Relaxed structures: ScTaCoSi2

Hydrostatic pressure was applied to ScTaCoSi2. The atoms and the lattice relaxed at each pressure.

ScTaCoSi2 (C2/m), at 2 GPa, relaxed in r2SCAN (VASP):
{"group": "C2/m", "cell": {"a": 9.468, "b": 3.862, "c": 9.07, "beta": 118.76}, "sites": [["Co", "4i", 0.2227, 0.5, 0.8711], ["Sc", "4i", 0.0045, 0, 0.1771], ["Si", "4i", 0.015, 0.5, 0.377], ["Si", "4i", 0.1486, 0.5, 0.0771], ["Ta", "4i", 0.1862, 0, 0.5914]]}

ScTaCoSi2 (C2/m), at 2 GPa, relaxed in PBEsol (VASP):
{"group": "C2/m", "cell": {"a": 9.417, "b": 3.84, "c": 9.019, "beta": 118.5}, "sites": [["Co", "4i", 0.2221, 0.5, 0.8686], ["Sc", "4i", 0.0044, 0, 0.1769], ["Si", "4i", 0.0169, 0.5, 0.3772], ["Si", "4i", 0.1481, 0.5, 0.0761], ["Ta", "4i", 0.1853, 0, 0.5927]]}

ScTaCoSi2 (C2/m), at 4 GPa, relaxed in r2SCAN (VASP):
{"group": "C2/m", "cell": {"a": 9.436, "b": 3.848, "c": 9.037, "beta": 118.72}, "sites": [["Co", "4i", 0.2227, 0.5, 0.871], ["Sc", "4i", 0.0046, 0, 0.1772], ["Si", "4i", 0.0151, 0.5, 0.377], ["Si", "4i", 0.1483, 0.5, 0.0769], ["Ta", "4i", 0.1863, 0, 0.5916]]}

ScTaCoSi2 (C2/m), at 4 GPa, relaxed in PBEsol (VASP):
{"group": "C2/m", "cell": {"a": 9.387, "b": 3.825, "c": 8.986, "beta": 118.46}, "sites": [["Co", "4i", 0.2221, 0.5, 0.8686], ["Sc", "4i", 0.0045, 0, 0.177], ["Si", "4i", 0.017, 0.5, 0.3772], ["Si", "4i", 0.1477, 0.5, 0.0759], ["Ta", "4i", 0.1854, 0, 0.593]]}

ScTaCoSi2 (C2/m), at 8 GPa, relaxed in r2SCAN (VASP):
{"group": "C2/m", "cell": {"a": 9.376, "b": 3.82, "c": 8.974, "beta": 118.65}, "sites": [["Co", "4i", 0.2227, 0.5, 0.8708], ["Sc", "4i", 0.0047, 0, 0.1773], ["Si", "4i", 0.0153, 0.5, 0.377], ["Si", "4i", 0.1476, 0.5, 0.0766], ["Ta", "4i", 0.1863, 0, 0.5921]]}

ScTaCoSi2 (C2/m), at 8 GPa, relaxed in PBEsol (VASP):
{"group": "C2/m", "cell": {"a": 9.331, "b": 3.796, "c": 8.924, "beta": 118.39}, "sites": [["Co", "4i", 0.222, 0.5, 0.8685], ["Sc", "4i", 0.0046, 0, 0.1771], ["Si", "4i", 0.017, 0.5, 0.3772], ["Si", "4i", 0.1471, 0.5, 0.0757], ["Ta", "4i", 0.1856, 0, 0.5934]]}
